Relaxed structures: YScAl2N4

In YScAl2N4, every Sc atom was replaced by Ga or In. Each began in the structure of YScAl2N4, and the atoms and the lattice relaxed within its symmetry.

YAl2GaN4 (Cmmm), held on the lattice of YScAl2N4, relaxed in PBE (VASP):
{"group": "Cmmm", "cell": {"a": 6.33, "b": 8.935, "c": 3.162}, "sites": [["Al", "4f", 0.25, 0.25, 0.5], ["Ga", "2b", 0, 0.5, 0], ["N", "4h", 0.2323, 0.5, 0.5], ["N", "4i", 0, 0.2605, 0], ["Y", "2a", 0, 0, 0]]}
